Relaxed structures: HfZrO4

In HfZrO4, every Hf atom was replaced by Si or Ti. Each began in the structure of HfZrO4, and the atoms and the lattice relaxed within its symmetry.

TiZrO4 (R-3m), held on the lattice of HfZrO4, relaxed in PBEsol (VASP):
{"group": "R-3m", "cell": {"a": 3.566, "c": 17.47}, "sites": [["O", "6c", 0, 0, 0.1213], ["O", "6c", 0, 0, 0.371], ["Ti", "3a", 0, 0, 0], ["Zr", "3b", 0, 0, 0.5]]}
